Computed properties of Pd2SiGeS8 (P-1)

Pd2SiGeS8 was built from PdSnSe4 (P-1) by replacing Se by S, then replacing Sn by Si, then replacing 50% of the Si by Ge in an ordered pattern.

We optimised the atoms and lattice with plane-wave r2SCAN+D3(BJ) in our DFT code, keeping the symmetry. For comparison we relaxed it with the hybrid HSE06+D3(BJ) (our DFT code) and rVV10 (our DFT code).

Computing times, on virtual CPUs of a shared AMD EPYC server
Method | k-points | One run
r2SCAN+D3(BJ) (our DFT code) | 4×4×4 | 70 s on 1 CPU
r2SCAN+D3(BJ) (VASP) | 4×4×4 | not given
rVV10 (our DFT code) | 4×4×4 | 46 s on 1 CPU
SCAN+rVV10 (VASP) | 4×4×4 | not given
r2SCAN+rVV10 (VASP) | 4×4×4 | not given
DSH (our DFT code) | 3×3×2 | 71 s on 1 CPU
HSE06+D3(BJ) (our DFT code) | 3×3×3 | 70 s on 1 CPU
RPA@r2SCAN (VASP) | n/a | not given
One run is the wall time to compute the 12-atom cell from scratch, at fixed geometry with those k-points, plus any analysis of its bands, orbitals and charges, which differs between methods. One run of DSH (our DFT code) leaves out the run for its permittivity. Semilocal runs correct the energies, forces and stresses of HSE06+D3(BJ) (our DFT code) for a coarse k-mesh, and a single run's time leaves them out. The RPA's time for a cell covers about twenty starts of its program, on the primitive cell and several k-meshes, which count as one run.

The formation energy's elemental references include the S8 molecule. HSE06+D3(BJ) (our DFT code): In tests on layered crystals, this functional made a layer's own lattice about 1% too small, and put the layers about 3% too close. The HSE06+D3(BJ) k-mesh is coarse, which can put its gap about 0.05 eV off.

Property | r2SCAN+D3(BJ) | HSE06+D3(BJ) | rVV10
Band gap (eV) | 0.69 | 1.06 | 0.41
Formation energy (eV/atom) | −0.485 | −0.510 | −0.423
Volume per atom (Å³) | 18.77 | 17.79 | 19.45
Bulk modulus (GPa) | n/a | 55 | 47
Harmonic-mean hole mass (m_e) | 0.92 | 0.63 | 0.78
Shear modulus (GPa) | n/a | 37 | 27

In r2SCAN+D3(BJ) the gap is indirect; the valence edge is mainly S p; the conduction edge is mainly S p and Pd d.

At 0 K, r2SCAN+D3(BJ) finds no imaginary vibration at the zone centre. The RPA's numerical error is about 5 meV per atom in a crystal with a clear gap and 15 in one without, or at times three times that, so it doesn't resolve smaller differences. In RPA@r2SCAN (VASP), at the r2SCAN+D3(BJ) geometry, this crystal's formation energy from the elements is −0.479 eV/atom, and its energy of mixing from PdSiS4 and PdGeS4 in the C2/m structure is −3.0 meV/atom.

The crystal is triclinic (P-1). Its primitive cell in extended XYZ format, in Å:
12
Lattice="-1.6129 5.7024 0.0184 -6.8212 0.1148 0.0198 -3.411 -0.9854 5.8257" pbc="T T T"
S -4.988 3.763 3.663
S -8.515 3.825 3.674
S -6.857 1.069 2.201
S -3.33 1.006 2.19
S -5.094 0.502 5.083
S -8.505 0.545 5.023
S -6.751 4.33 0.781
S -3.34 4.287 0.841
Pd 0 0 0
Pd -3.411 0.057 0.01
Ge -5.116 -0.435 2.923
Si -1.705 -0.493 2.913